Relaxed structures: TiVP2Te6

Sheets with different numbers of (001) layers were taken from layered TiVP2Te6, stacked as in the bulk. Indices refer to the conventional cell of the ordered crystal (C2). Each sheet stands free in vacuum, and its atoms and in-plane lattice relaxed.

A sheet of TiVP2Te6 (C2), 1 layer, spin-polarized, relaxed in rVV10:
10
Lattice="6.8581 -0.1815 0 -3.133 6.1033 0 0 0 16.7715" pbc="T T F"
Te 1.323 2.149 6.561
Te -1.96 3.875 6.638
Te 1.228 5.971 6.65
P 3.723 5.906 7.256
Ti 3.421 1.981 8.386
V 0.269 3.963 8.386
P 0.013 0.009 9.516
Te -1.126 2.229 10.122
Te -0.617 6.011 10.133
Te 2.36 3.799 10.211
